Crystal record: CsPbIClBr (Pmmm)

CsPbIClBr was derived from CsPbCl2Br (P4/mmm; itself made from CsPbI2Br by substitution) by replacing 50% of the Cl by I in an ordered pattern.

Structure relaxed by PBEsol in the program Quantum ESPRESSO. Also run on that structure: the hybrid HSE06@PBE (GPAW). Relaxed separately: the machine-learned potential MACE-MPA-0.

Computing times, on virtual CPUs of a shared server
Method | k-points | One run
PBEsol (Quantum ESPRESSO) | 4×4×4 | not given
r2SCAN+D3(BJ) (GPAW) | 4×4×4 | 2.3 min on 2 CPUs
HSE06@PBE (GPAW) | 3×2×2 | 31 s on 2 CPUs
MACE-MPA-0 | n/a | under 1 s on 1 CPU
One run is the wall time to compute the 5-atom cell from scratch, at fixed geometry with those k-points, plus any analysis of its bands, orbitals and charges, which differs between methods.

A machine-learned potential finds that this structure, once disturbed, distorts and gains at least 16 meV per atom. The HSE06@PBE k-mesh misses a band edge, which was reached by a step of 0.48 eV along the PBEsol bands. Spin-orbit coupling is left out of the properties listed below, though the crystal holds I and Pb. The formation energy's elemental references include the Br2 molecule and the I2 molecule.

data_CsPbIClBr
_symmetry_space_group_name_H-M 'Pmmm'
_symmetry_Int_Tables_number 47
_cell_length_a 5.604
_cell_length_b 5.903
_cell_length_c 6.296
_cell_angle_alpha 90
_cell_angle_beta 90
_cell_angle_gamma 90
loop_
_atom_site_label
_atom_site_fract_x
_atom_site_fract_y
_atom_site_fract_z
I1 0 0 0.5
Cl1 0.5 0 0
Br1 0 0.5 0
Cs1 0.5 0.5 0.5
Pb1 0 0 0

Property | Method and value
Band gap (eV) | PBEsol gives 1.28, HSE06@PBE gives 1.91
Formation energy (eV/atom) | PBEsol gives −1.369, MACE-MPA-0 gives −1.416
Volume per atom (Å³) | PBEsol gives 41.65, MACE-MPA-0 gives 44.59
Bulk modulus (GPa) | MACE-MPA-0 gives 19
Harmonic-mean electron mass (m_e) | PBEsol gives 0.161

In PBEsol the gap is direct; the valence edge is mainly Pb s, I p, Br p and Cl p; the conduction edge is mainly Pb p.

At 0 K, PBEsol in the program VASP finds it unstable, with imaginary vibration at the zone centre (down to 35i cm⁻¹).